Computed properties of HfSnS4 (C2/m)

The starting structure is that of SnS2 (P-3m1), with 1/2 of the Sn replaced by Hf in one ordered arrangement.

The geometry is from PBE+D3(BJ) (VASP, 450 eV cutoff) under symmetry constraints.

Computing times, on virtual CPUs of a shared server
Method | k-points | One run
PBE+D3(BJ) (VASP) | 8×5×8 | 3.3 min on 6 CPUs
One run is the wall time to compute the 12-atom cell from scratch, at fixed geometry with those k-points, plus any analysis of its bands, orbitals and charges, which differs between methods.

The density of states is a broadened average over interpolated bands, and can be 20% or more from the value at the Fermi level itself. The formation energy's elemental references include the S8 molecule.

The crystal is monoclinic (C2/m). Its primitive cell in extended XYZ format, in Å:
12
Lattice="0 3.6242 0 -1.6472 0 6.1417 10.4421 -1.8121 5.7993" pbc="T T T"
S 7.948 1.812 9.585
S 0.009 1.812 5.462
S 8.786 0 6.479
S 0.847 0 2.356
S 2.322 1.812 8.157
S 6.473 0 3.784
S 3.138 0 5.146
S 5.657 1.812 6.795
Sn 6.795 0 8.199
Sn 2 1.812 3.742
Hf 7.636 1.812 5.124
Hf 1.159 0 6.817

Property | PBE+D3(BJ)
Formation energy (eV/atom) | −1.050
Volume per atom (Å³) | 22.25
Density of states within 0.4 eV of E_F (states/eV per atom) | 0.10

It has no band gap in PBE+D3(BJ).